Crystal record: CoNiSn6 (R-3)

This crystal was built from CoCuSn6 (R-3) by replacing Cu by Ni.

PBEsol: plane-wave DFT (our DFT code), gave the structure
SevenNet-0: machine-learned potential, relaxed for itself
r2SCAN: meta-GGA DFT (our DFT code), relaxed for itself
optPBE-vdW: plane-wave DFT (VASP), relaxed for itself

Computing times, on virtual CPUs of a shared AMD EPYC server
Method | k-points | One run
PBEsol (our DFT code) | 7×7×7 | 44 s on 1 CPU
optPBE-vdW (VASP) | 7×7×7 | not given
r2SCAN (our DFT code) | 7×7×7 | 70 s on 1 CPU
SevenNet-0 | n/a | under 1 s on 1 CPU
One run is the wall time to compute the 8-atom cell from scratch, at fixed geometry with those k-points, plus any analysis of its bands, orbitals and charges, which differs between methods.

A machine-learned potential finds that this structure, once disturbed, distorts and gains at least 19 meV per atom. PBEsol: This metal's shear constants change too much with the k-mesh or smearing to give. The properties listed below are for a state with no moment on Co or Ni. optPBE-vdW is a nonlocal van der Waals functional whose exchange was fitted to molecular dimers. The density of states is a broadened average over interpolated bands, and can be 20% or more from the value at the Fermi level itself.

Property | Method and value
Formation energy (eV/atom) | PBEsol gives −0.051, SevenNet-0 gives −0.083, r2SCAN gives 0.129, optPBE-vdW gives 0.014
Volume per atom (Å³) | PBEsol gives 22.18, SevenNet-0 gives 23.29, r2SCAN gives 22.68, optPBE-vdW gives 23.77
Density of states at E_F (states/eV per atom) | PBEsol gives 0.61, r2SCAN gives 0.56, optPBE-vdW gives 0.66
Highest phonon at Γ (cm⁻¹) | PBEsol gives 247, SevenNet-0 gives 194, r2SCAN gives 240

It has no band gap in PBEsol, and the states at the Fermi level are mainly Sn p and Co d.

At 0 K, SevenNet-0 finds it unstable against strain.

The crystal is trigonal (R-3). Its primitive cell in fractional coordinates:
a, b, c = 6.736, 6.736, 6.736 Å; α, β, γ = 52.39°, 52.39°, 52.39°
Co 0 0 0
Ni 0.5 0.5 0.5
Sn 0.5658 0.9391 0.243
Sn 0.4342 0.0609 0.757
Sn 0.9391 0.243 0.5658
Sn 0.0609 0.757 0.4342
Sn 0.243 0.5658 0.9391
Sn 0.757 0.4342 0.0609